Relaxed structures: TaSnS2Se2

In TaSnS2Se2, one S atom in 8 (next to 2 Sn and 1 Ta) was replaced by P, Cl or As. All runs used one cell of 24 atoms, in which the atoms and the lattice relaxed.

P substituting for S (next to 2 Sn and 1 Ta) in TaSnS2Se2 (Pm), 1 in 8, relaxed in PBE+D3(BJ):
24
Lattice="-5.7975 0 -6.5811 5.8394 0 -6.6386 5.8184 -7.1478 -0.0288" pbc="T T T"
S 4.315 -5.314 -12.245
S 1.472 -3.567 -11.265
P 1.57 0 -11.303
Sn 6.015 -5.419 -9.963
Sn 0.197 -1.728 -9.934
Se 4.33 -3.624 -8.769
Se -1.55 0 -8.655
Se 7.398 -5.346 -7.615
Se 1.579 -1.802 -7.586
Se 1.523 -5.377 -7.53
Ta -0.129 -3.559 -6.551
Ta 5.689 -3.589 -6.58
Ta -0.047 0 -6.608
Ta 5.614 0 -6.504
S 4.418 -5.384 -5.563
S 4.294 -1.834 -5.635
S -1.4 -1.764 -5.534
S 1.451 -3.581 -4.656
S 1.477 0 -4.639
Sn 5.996 -5.36 -3.313
Sn 0.178 -1.787 -3.284
Se 4.309 -3.524 -2.159
Se -1.513 0 -2.114
Se 1.502 -1.771 -0.921

Cl substituting for S (next to 2 Sn and 1 Ta) in TaSnS2Se2 (Pm), 1 in 8, relaxed in PBE+D3(BJ):
24
Lattice="-5.6881 0 -6.5552 5.9578 0 -6.8122 5.8229 -7.2265 -0.1285" pbc="T T T"
S 4.718 -5.456 -12.464
S 1.662 -3.575 -11.364
Cl 1.738 0 -11.427
Sn 5.989 -5.34 -10.063
Sn 0.167 -1.886 -9.935
Se 4.4 -3.546 -8.855
Se -1.424 0 -8.733
Se 7.506 -5.428 -7.793
Se 1.708 -5.427 -7.69
Se 1.683 -1.798 -7.664
Ta 5.835 0 -6.881
Ta 5.925 -3.592 -6.779
Ta 0.102 -3.635 -6.651
Ta 0.013 0 -6.611
S 4.542 -5.399 -5.791
S 4.583 -1.771 -5.78
S -1.281 -1.828 -5.662
S 1.528 -3.652 -4.68
S 1.554 0 -4.712
Sn 6.017 -5.414 -3.515
Sn 0.194 -1.812 -3.387
Se 4.266 -3.68 -2.172
Se -1.533 0 -2.08
Se 1.574 -1.799 -1.006

As substituting for S (next to 2 Sn and 1 Ta) in TaSnS2Se2 (Pm), 1 in 8, relaxed in PBE+D3(BJ):
24
Lattice="-5.7944 0 -6.5945 5.8676 0 -6.6795 5.831 -7.1574 -0.0425" pbc="T T T"
S 4.344 -5.316 -12.307
As 1.696 0 -11.38
S 1.496 -3.551 -11.32
Sn 6.005 -5.424 -9.993
Sn 0.174 -1.734 -9.95
Se 4.359 -3.616 -8.816
Se -1.553 0 -8.657
Se 7.425 -5.346 -7.661
Se 1.594 -1.812 -7.619
Se 1.521 -5.396 -7.543
Ta -0.11 -3.556 -6.577
Ta 5.721 -3.601 -6.62
Ta -0.009 0 -6.632
Ta 5.558 0 -6.587
S 4.307 -1.841 -5.67
S 4.462 -5.396 -5.589
S -1.369 -1.761 -5.547
S 1.46 -3.606 -4.683
S 1.513 0 -4.669
Sn 6.057 -5.359 -3.353
Sn 0.226 -1.798 -3.311
Se 4.322 -3.541 -2.179
Se -1.495 0 -2.142
Se 1.484 -1.762 -0.906
